Relaxed structures: Zn8S4Se3Te

One point defect at a time was put into Zn8S4Se3Te: Zn vacancy (site 4 of 5); Zn vacancy (site 5 of 5); S-on-Se antisite (site 2 of 2). The perfect cell has 32 atoms. Its lattice was held, and the atoms relaxed.

Zn8S4Se3Te (Pmm2), relaxed in r2SCAN:
{"group": "Pmm2", "cell": {"a": 3.953, "b": 15.811, "c": 5.571}, "sites": [["S", "2h", 0.5, 0.1311, 0.0011], ["S", "2h", 0.5, 0.3768, 0.9985], ["Se", "1b", 0, 0.5, 0.4992], ["Se", "2g", 0, 0.2554, 0.5001], ["Te", "1a", 0, 0, 0.5004], ["Zn", "1c", 0.5, 0, 0.796], ["Zn", "1d", 0.5, 0.5, 0.759], ["Zn", "2g", 0, 0.1341, 0.2321], ["Zn", "2g", 0, 0.3776, 0.2326], ["Zn", "2h", 0.5, 0.2534, 0.7582]]}

Zn8S4Se3Te (Pmm2), relaxed in PBEsol:
{"group": "Pmm2", "cell": {"a": 3.927, "b": 15.709, "c": 5.538}, "sites": [["S", "2h", 0.5, 0.1309, 0.0012], ["S", "2h", 0.5, 0.3767, 0.9985], ["Se", "1b", 0, 0.5, 0.4992], ["Se", "2g", 0, 0.2554, 0.5001], ["Te", "1a", 0, 0, 0.5003], ["Zn", "1c", 0.5, 0, 0.7967], ["Zn", "1d", 0.5, 0.5, 0.7593], ["Zn", "2g", 0, 0.1341, 0.2318], ["Zn", "2g", 0, 0.3776, 0.2321], ["Zn", "2h", 0.5, 0.2532, 0.7586]]}

A neutral Zn vacancy (site 4 of 5) in Zn8S4Se3Te (Pmm2), 32-atom cell, spin-polarized, relaxed in r2SCAN:
31
Lattice="-3.953 0 -5.5708 3.953 0 -5.5708 0 -15.8106 0" pbc="T T T"
Zn 0 -13.49 -9.868
Zn 0 -6.13 -9.872
Zn 0 -2.149 -9.846
Te 0 -15.743 -8.396
Se 0 -11.565 -8.404
Se 0 -8.079 -8.393
Se 0 -4.107 -8.383
Zn -1.934 -11.686 -6.916
Zn 1.934 -11.686 -6.916
Zn -1.948 -8.013 -6.898
Zn 1.948 -8.013 -6.898
Zn -1.972 -4.058 -6.918
Zn 1.972 -4.058 -6.918
Zn -1.97 -15.781 -6.657
Zn 1.97 -15.781 -6.657
S -1.966 -13.704 -5.574
S 1.966 -13.704 -5.574
S -1.963 -5.998 -5.589
S 1.963 -5.998 -5.589
S -1.971 -2.072 -5.577
S 1.971 -2.072 -5.577
S -1.967 -9.857 -5.527
S 1.967 -9.857 -5.527
Zn 0 -13.607 -4.268
Zn 0 -9.836 -4.331
Zn 0 -6.034 -4.26
Zn 0 -2.145 -4.271
Te 0 -15.795 -2.798
Se 0 -11.745 -2.751
Se 0 -7.933 -2.76
Se 0 -4.055 -2.786

A neutral Zn vacancy (site 4 of 5) in Zn8S4Se3Te (Pmm2), 32-atom cell, spin-polarized, relaxed in PBEsol (doubtful):
31
Lattice="-3.9272 0 -5.5382 3.9272 0 -5.5382 0 -15.7086 0" pbc="T T T"
Zn 0 -13.414 -9.792
Zn 0 -6.09 -9.777
Zn 0 -2.133 -9.786
Se 0 -11.469 -8.395
Se 0 -8.064 -8.383
Te 0 -15.647 -8.344
Se 0 -4.068 -8.323
Zn -1.893 -11.624 -6.887
Zn 1.893 -11.624 -6.887
Zn -1.9 -7.943 -6.868
Zn 1.9 -7.943 -6.868
Zn -1.96 -4.031 -6.866
Zn 1.96 -4.031 -6.866
Zn -1.957 -15.68 -6.614
Zn 1.957 -15.68 -6.614
S -1.956 -13.616 -5.541
S 1.956 -13.616 -5.541
S -1.964 -9.793 -5.502
S 1.964 -9.793 -5.502
S -1.957 -5.957 -5.546
S 1.957 -5.957 -5.546
S -1.96 -2.057 -5.539
S 1.96 -2.057 -5.539
Zn 0 -9.77 -4.317
Zn 0 -13.518 -4.248
Zn 0 -5.998 -4.239
Zn 0 -2.13 -4.242
Te 0 -15.689 -2.781
Se 0 -4.032 -2.764
Se 0 -11.664 -2.732
Se 0 -7.886 -2.737

A neutral Zn vacancy (site 5 of 5) in Zn8S4Se3Te (Pmm2), 32-atom cell, relaxed in r2SCAN:
{"group": "Amm2", "cell": {"a": 15.811, "b": 7.906, "c": 11.142}, "sites": [["S", "4c", 0.1303, 0, 0.7491], ["S", "4c", 0.1314, 0, 0.2498], ["S", "4c", 0.3763, 0, 0.752], ["S", "4c", 0.3773, 0, 0.2498], ["Se", "4e", 0.5, 0.245, 0.9992], ["Se", "8f", 0.2567, 0.2485, 0.9996], ["Te", "4d", 0, 0.2496, 0.0012], ["Zn", "2a", 0, 0, 0.3473], ["Zn", "2a", 0, 0, 0.8468], ["Zn", "2b", 0.5, 0, 0.3737], ["Zn", "4c", 0.2567, 0, 0.3722], ["Zn", "4c", 0.2573, 0, 0.8671], ["Zn", "8f", 0.1374, 0.2499, 0.6338], ["Zn", "8f", 0.3816, 0.2425, 0.6368]]}

A neutral Zn vacancy (site 5 of 5) in Zn8S4Se3Te (Pmm2), 32-atom cell, relaxed in PBEsol:
{"group": "Amm2", "cell": {"a": 15.709, "b": 7.854, "c": 11.076}, "sites": [["S", "4c", 0.1308, 0, 0.749], ["S", "4c", 0.1316, 0, 0.25], ["S", "4c", 0.3778, 0, 0.2502], ["S", "4c", 0.3787, 0, 0.7531], ["Se", "4e", 0.5, 0.2389, 0.997], ["Se", "8f", 0.2574, 0.2482, 0.9998], ["Te", "4d", 0, 0.2495, 0.0015], ["Zn", "2a", 0, 0, 0.3472], ["Zn", "2a", 0, 0, 0.8464], ["Zn", "2b", 0.5, 0, 0.3761], ["Zn", "4c", 0.2568, 0, 0.3722], ["Zn", "4c", 0.258, 0, 0.8662], ["Zn", "8f", 0.1376, 0.2499, 0.1337], ["Zn", "8f", 0.3825, 0.2427, 0.637]]}

A neutral S-on-Se antisite (site 2 of 2) in Zn8S4Se3Te (Pmm2), 32-atom cell, relaxed in r2SCAN:
{"group": "Amm2", "cell": {"a": 15.811, "b": 7.906, "c": 11.142}, "sites": [["S", "2b", 0.5, 0, 0.7507], ["S", "8f", 0.1316, 0.2499, 0.9992], ["S", "8f", 0.3786, 0.2497, 0.001], ["Se", "2b", 0.5, 0, 0.2502], ["Se", "4c", 0.256, 0, 0.25], ["Se", "4c", 0.258, 0, 0.75], ["Te", "2a", 0, 0, 0.2497], ["Te", "2a", 0, 0, 0.7498], ["Zn", "4c", 0.1345, 0, 0.3836], ["Zn", "4c", 0.1355, 0, 0.883], ["Zn", "4c", 0.3783, 0, 0.3843], ["Zn", "4c", 0.3829, 0, 0.8809], ["Zn", "4d", 0, 0.2499, 0.1016], ["Zn", "4e", 0.5, 0.2424, 0.6256], ["Zn", "8f", 0.2544, 0.2497, 0.1202]]}

A neutral S-on-Se antisite (site 2 of 2) in Zn8S4Se3Te (Pmm2), 32-atom cell, relaxed in PBEsol:
{"group": "Amm2", "cell": {"a": 15.709, "b": 7.854, "c": 11.076}, "sites": [["S", "2b", 0.5, 0, 0.7506], ["S", "8f", 0.1315, 0.2499, 0.9992], ["S", "8f", 0.3786, 0.2497, 0.001], ["Se", "2b", 0.5, 0, 0.2501], ["Se", "4c", 0.256, 0, 0.25], ["Se", "4c", 0.2581, 0, 0.75], ["Te", "2a", 0, 0, 0.2498], ["Te", "2a", 0, 0, 0.7499], ["Zn", "4c", 0.1344, 0, 0.3838], ["Zn", "4c", 0.1354, 0, 0.8831], ["Zn", "4c", 0.3783, 0, 0.3846], ["Zn", "4c", 0.383, 0, 0.8811], ["Zn", "4d", 0, 0.2499, 0.1012], ["Zn", "4e", 0.5, 0.2421, 0.6256], ["Zn", "8f", 0.2543, 0.2497, 0.12]]}
